Relaxed structures: Nb2W3

One point defect at a time was put into Nb2W3: W-on-Nb antisite; W vacancy (next to 4 Nb and 4 W); W vacancy (next to 8 W). The perfect cell has 25 atoms. Its lattice was held, and the atoms relaxed.

Nb2W3 (I4/mmm), relaxed in r2SCAN (VASP):
{"group": "I4/mmm", "cell": {"a": 3.207, "c": 16.172}, "sites": [["Nb", "4e", 0, 0, 0.3026], ["W", "2b", 0, 0, 0.5], ["W", "4e", 0, 0, 0.0971]]}

A neutral W-on-Nb antisite in Nb2W3 (I4/mmm), 25-atom cell, relaxed in r2SCAN (VASP):
{"group": "I4", "cell": {"a": 7.172, "c": 16.172}, "sites": [["Nb", "2a", 0, 0, 0.4975], ["Nb", "8c", 0.0992, 0.2985, 0.9982], ["Nb", "8c", 0.1002, 0.3003, 0.6025], ["W", "2a", 0, 0, 0.1032], ["W", "2a", 0, 0, 0.2998], ["W", "2a", 0, 0, 0.7029], ["W", "2a", 0, 0, 0.8976], ["W", "8c", 0.099, 0.2984, 0.2021], ["W", "8c", 0.1004, 0.2999, 0.3969], ["W", "8c", 0.1005, 0.2999, 0.8001]]}

A neutral W-on-Nb antisite in Nb2W3 (I4/mmm), 25-atom cell, relaxed in PBEsol (GPAW):
{"group": "I4", "cell": {"a": 7.12, "c": 16.053}, "sites": [["Nb", "2a", 0, 0, 0.4978], ["Nb", "8c", 0.0993, 0.2987, 0.9984], ["Nb", "8c", 0.1004, 0.3003, 0.6022], ["W", "2a", 0, 0, 0.1028], ["W", "2a", 0, 0, 0.2997], ["W", "2a", 0, 0, 0.7025], ["W", "2a", 0, 0, 0.898], ["W", "8c", 0.0992, 0.2987, 0.2018], ["W", "8c", 0.1003, 0.3, 0.3973], ["W", "8c", 0.1004, 0.2999, 0.8001]]}

A neutral W vacancy (next to 4 Nb and 4 W) in Nb2W3 (I4/mmm), 25-atom cell, relaxed in r2SCAN (VASP):
{"group": "I4", "cell": {"a": 7.172, "c": 16.172}, "sites": [["Nb", "2a", 0, 0, 0.0934], ["Nb", "2a", 0, 0, 0.7009], ["Nb", "8c", 0.0961, 0.2931, 0.2058], ["Nb", "8c", 0.1024, 0.3009, 0.5972], ["W", "2a", 0, 0, 0.495], ["W", "2a", 0, 0, 0.8996], ["W", "8c", 0.0989, 0.2997, 0.8035], ["W", "8c", 0.0992, 0.297, 0.3989], ["W", "8c", 0.0998, 0.3019, 0.9967]]}

A neutral W vacancy (next to 4 Nb and 4 W) in Nb2W3 (I4/mmm), 25-atom cell, relaxed in PBEsol (GPAW):
{"group": "I4", "cell": {"a": 7.12, "c": 16.053}, "sites": [["Nb", "2a", 0, 0, 0.094], ["Nb", "2a", 0, 0, 0.7006], ["Nb", "8c", 0.0962, 0.293, 0.2053], ["Nb", "8c", 0.1019, 0.3009, 0.5977], ["W", "2a", 0, 0, 0.4956], ["W", "2a", 0, 0, 0.8995], ["W", "8c", 0.0986, 0.2998, 0.8031], ["W", "8c", 0.0994, 0.2966, 0.3989], ["W", "8c", 0.0996, 0.3018, 0.997]]}

A neutral W vacancy (next to 8 W) in Nb2W3 (I4/mmm), 25-atom cell, relaxed in r2SCAN (VASP):
{"group": "I4/m", "cell": {"a": 7.172, "c": 16.172}, "sites": [["Nb", "4e", 0, 0, 0.1961], ["Nb", "16i", 0.1014, 0.3008, 0.3024], ["W", "4e", 0, 0, 0.402], ["W", "8h", 0.1003, 0.2998, 0.5], ["W", "16i", 0.0982, 0.2963, 0.0952]]}

A neutral W vacancy (next to 8 W) in Nb2W3 (I4/mmm), 25-atom cell, relaxed in PBEsol (GPAW):
{"group": "I4/m", "cell": {"a": 7.12, "c": 16.053}, "sites": [["Nb", "4e", 0, 0, 0.1963], ["Nb", "16i", 0.1011, 0.3009, 0.3022], ["W", "4e", 0, 0, 0.4018], ["W", "8h", 0.0999, 0.3, 0.5], ["W", "16i", 0.0984, 0.2961, 0.0956]]}
